Relaxed structures: Na2Se

Biaxial strain was applied to Na2Se in the (110) plane. Positive strain is tensile. The atoms and the rest of the lattice relaxed, so that the only stress is the imposed one.

Na2Se (Fm-3m), -1% biaxial strain in the (110) plane, relaxed in PBEsol (VASP):
{"group": "Immm", "cell": {"a": 4.733, "b": 4.813, "c": 6.694}, "sites": [["Na", "4j", 0, 0.5, 0.2486], ["Se", "2a", 0, 0, 0]]}

Na2Se (Fm-3m), -1% biaxial strain in the (110) plane, relaxed in LDA (CP2K):
{"group": "Immm", "cell": {"a": 4.668, "b": 4.743, "c": 6.601}, "sites": [["Na", "4j", 0, 0.5, 0.2493], ["Se", "2a", 0, 0, 0]]}

Na2Se (Fm-3m), +1% biaxial strain in the (110) plane, relaxed in PBEsol (VASP):
{"group": "Immm", "cell": {"a": 4.75, "b": 4.829, "c": 6.829}, "sites": [["Na", "4j", 0, 0.5, 0.2487], ["Se", "2a", 0, 0, 0]]}

Na2Se (Fm-3m), +2% biaxial strain in the (110) plane, relaxed in PBEsol (VASP):
{"group": "Immm", "cell": {"a": 4.719, "b": 4.877, "c": 6.897}, "sites": [["Na", "4j", 0, 0.5, 0.2476], ["Se", "2a", 0, 0, 0]]}

Na2Se (Fm-3m), +2% biaxial strain in the (110) plane, relaxed in LDA (CP2K):
{"group": "Immm", "cell": {"a": 4.66, "b": 4.809, "c": 6.801}, "sites": [["Na", "4j", 0, 0.5, 0.2489], ["Se", "2a", 0, 0, 0]]}

Na2Se (Fm-3m), +2% biaxial strain in the (110) plane, other dimensions held, relaxed in PBEsol (VASP):
{"group": "Immm", "cell": {"a": 4.781, "b": 4.877, "c": 6.897}, "sites": [["Na", "4j", 0, 0.5, 0.2488], ["Se", "2a", 0, 0, 0]]}

Na2Se (Fm-3m), +2% biaxial strain in the (110) plane, other dimensions held, relaxed in LDA (CP2K):
{"group": "Immm", "cell": {"a": 4.715, "b": 4.809, "c": 6.801}, "sites": [["Na", "4j", 0, 0.5, 0.2494], ["Se", "2a", 0, 0, 0]]}
